Trigonal PbTi2ZrO6 from first principles

This crystal was built from SrTi2HfO6 (R32; itself made from LaAlO3 by substitution) by replacing Sr by Pb, then replacing Hf by Zr.

PBE: plane-wave DFT (VASP), gave the structure
SevenNet-0: machine-learned potential, relaxed for itself

Computing times, on virtual CPUs of a shared server
Method | k-points | One run
PBE (VASP) | 7×7×7 | 3 min on 4 CPUs
SevenNet-0 | n/a | under 1 s on 1 CPU
One run is the wall time to compute the 10-atom cell from scratch, at fixed geometry with those k-points, plus any analysis of its bands, orbitals and charges, which differs between methods.

A machine-learned potential finds that this structure, once disturbed, distorts and gains at least 59 meV per atom. The density of states is a broadened average over interpolated bands, and can be 20% or more from the value at the Fermi level itself. PBE often misses the gap of magnetic compounds like this one. Bulk PbTi2ZrO6 was computed with parallel spins. At its relaxed geometry under PBE, one antiparallel start ends about 35 meV per magnetic atom higher, and no other order was tried.

The crystal is trigonal (R32). Its primitive cell in extended XYZ format, in Å:
10
Lattice="2.809 1.6218 4.4382 -2.809 1.6218 4.4382 0 -3.2436 4.4382" pbc="T T T"
O 1.587 -0.495 4.438
O -1.222 -1.126 4.438
O -0.364 1.622 4.438
O 1.026 1.778 6.657
O -2.053 0 6.657
O 1.026 -1.778 6.657
Ti 0 0 9.929
Ti 0 0 3.386
Pb 0 0 0
Zr 0 0 6.657

Method | Formation energy (eV/atom) | Spin moment per atom (μB) | Volume per atom (Å³) | Density of states at E_F (states/eV per atom)
PBE | −2.504 | 0.19 | 12.13 | 0.46
SevenNet-0 | −2.540 | n/a | 12.03 | n/a

It has no band gap in PBE, and the states at the Fermi level are mainly Ti d.

At 0 K, SevenNet-0 finds it unstable, with imaginary vibration at the zone centre (down to 205i cm⁻¹).